Relaxed structures: HfTiSi3Ge

In HfTiSi3Ge, one Ti atom in 4 (site 1 of 2) was replaced by Mg or Mo. All runs used one cell of 24 atoms, in which the atoms and the lattice relaxed.

Mg substituting for Ti (site 1 of 2) in HfTiSi3Ge (Cm), 1 in 4, relaxed in r2SCAN (VASP):
24
Lattice="0 7.3031 -0.0067 7.2807 0 0 3.6403 -1.8194 -7.168" pbc="T T T"
Si 3.687 -0.036 -6.278
Si 7.234 -0.036 -6.278
Si 3.647 3.695 -6.29
Si 7.274 3.695 -6.29
Ti 5.461 1.849 -5.68
Mg 9.101 1.812 -5.715
Ti 5.461 5.466 -5.691
Ti 9.101 5.495 -5.667
Ge 5.461 -0.006 -3.661
Si 9.101 -0.018 -3.653
Si 5.461 3.661 -3.653
Si 3.639 5.479 -3.657
Si 7.282 5.479 -3.657
Si 3.667 1.829 -3.649
Si 7.254 1.829 -3.649
Ge 9.101 3.659 -3.639
Hf 3.632 0.01 -1.546
Hf 7.289 0.01 -1.546
Hf 3.652 3.654 -1.522
Hf 7.269 3.654 -1.522
Ge 1.82 5.489 -0.759
Si 1.82 1.819 -0.699
Ge 5.461 1.81 -0.713
Si 5.461 5.508 -0.682

Mg substituting for Ti (site 1 of 2) in HfTiSi3Ge (Cm), 1 in 4, relaxed in PBEsol (VASP):
24
Lattice="0 7.2964 -0.0073 7.2765 0 0 3.6382 -1.8171 -7.0391" pbc="T T T"
Si 3.683 -0.037 -6.122
Si 7.232 -0.037 -6.122
Si 3.645 3.695 -6.14
Si 7.27 3.695 -6.14
Mg 9.096 1.815 -5.657
Ti 5.457 1.849 -5.592
Ti 5.457 5.462 -5.603
Ti 9.096 5.488 -5.586
Ge 5.457 -0.009 -3.594
Si 9.096 -0.017 -3.593
Si 3.663 1.826 -3.593
Si 7.252 1.826 -3.593
Si 5.457 3.66 -3.59
Ge 9.096 3.656 -3.573
Si 3.636 5.473 -3.595
Si 7.279 5.473 -3.595
Hf 3.625 0.01 -1.501
Hf 7.29 0.01 -1.501
Hf 3.65 3.65 -1.477
Hf 7.264 3.65 -1.477
Ge 1.819 5.48 -0.77
Si 1.819 1.821 -0.701
Ge 5.457 1.803 -0.733
Si 5.457 5.508 -0.707

Mo substituting for Ti (site 1 of 2) in HfTiSi3Ge (Cm), 1 in 4, relaxed in r2SCAN (VASP):
24
Lattice="0 7.2339 -0.0043 7.2529 0 0 3.6264 -1.8043 -7.1189" pbc="T T T"
Si 3.638 0.005 -6.214
Si 7.241 0.005 -6.214
Si 3.593 3.611 -6.2
Si 7.286 3.611 -6.2
Ti 5.44 1.823 -5.659
Ti 5.44 5.417 -5.658
Ti 9.066 5.47 -5.655
Mo 9.066 1.746 -5.558
Si 5.44 3.624 -3.669
Si 3.626 5.432 -3.667
Si 7.254 5.432 -3.667
Ge 5.44 0.006 -3.646
Si 9.066 -0.013 -3.617
Si 3.626 1.806 -3.642
Si 7.253 1.806 -3.642
Ge 9.066 3.64 -3.631
Hf 3.608 0.004 -1.523
Hf 7.271 0.004 -1.523
Hf 3.651 3.623 -1.543
Hf 7.228 3.623 -1.543
Si 1.813 1.828 -0.67
Ge 5.44 1.811 -0.742
Ge 1.813 5.411 -0.709
Si 5.44 5.431 -0.685

Mo substituting for Ti (site 1 of 2) in HfTiSi3Ge (Cm), 1 in 4, relaxed in PBEsol (VASP):
24
Lattice="0 7.2222 -0.0032 7.25 0 0 3.625 -1.8025 -7.0019" pbc="T T T"
Si 3.641 0.002 -6.088
Si 7.234 0.002 -6.088
Si 3.592 3.608 -6.069
Si 7.283 3.608 -6.069
Ti 5.437 1.819 -5.58
Ti 5.437 5.407 -5.576
Ti 9.062 5.466 -5.577
Mo 9.062 1.742 -5.488
Ge 5.437 0.006 -3.584
Si 9.062 -0.012 -3.556
Si 3.627 1.803 -3.582
Si 7.248 1.803 -3.582
Si 5.437 3.618 -3.608
Ge 9.062 3.632 -3.57
Si 3.626 5.423 -3.61
Si 7.249 5.423 -3.61
Hf 3.607 0.001 -1.481
Hf 7.268 0.001 -1.481
Hf 3.649 3.617 -1.498
Hf 7.226 3.617 -1.498
Ge 5.437 1.803 -0.757
Si 1.812 1.824 -0.69
Ge 1.812 5.402 -0.721
Si 5.437 5.425 -0.699
